Crystal record: PdVSi2 (Pmc21)

PdVSi2 was derived from PdNiSi2 (Pmc21; itself made from NiSi by substitution) by replacing Ni by V.

The geometry is from PBE (VASP, 500 eV cutoff) under symmetry constraints. Single-point runs followed with SCAN (VASP). Values from the machine-learned potential PET-OMat-S follow a separate relaxation.

Computing times, on virtual CPUs of a shared server
Method | k-points | One run
PBE (VASP) | 11×6×7 | 4.8 min on 2 CPUs
SCAN (VASP) | 11×6×7 | 4.4 min on 12 CPUs
PET-OMat-S | n/a | under 1 s on 1 CPU
One run is the wall time to compute the 8-atom cell from scratch, at fixed geometry with those k-points, plus any analysis of its bands, orbitals and charges, which differs between methods.

The density of states is a broadened average over interpolated bands, and can be 20% or more from the value at the Fermi level itself.

The crystal is orthorhombic (Pmc21). Its primitive cell in extended XYZ format, in Å:
8
Lattice="3.0963 0 0 0 6.5475 0 0 0 5.7064" pbc="T T T"
Si 0 2.002 1.011
Si 1.548 1.274 4.707
Si 0 4.545 3.865
Si 1.548 5.274 1.854
V 1.548 2.967 2.808
V 1.548 3.58 5.662
Pd 0 0.433 2.886
Pd 0 6.114 0.033

Property | Method and value
Formation energy (eV/atom) | PBE gives −0.374, PET-OMat-S gives −0.388
Volume per atom (Å³) | PBE gives 14.46, PET-OMat-S gives 14.44
Bulk modulus (GPa) | PET-OMat-S gives 149
Density of states at E_F (states/eV per atom) | PBE gives 0.69, SCAN gives 0.60

It has no band gap in PBE, and the states at the Fermi level are mainly V d.

At 0 K, PET-OMat-S finds no imaginary vibration in a supercell of 16 atoms.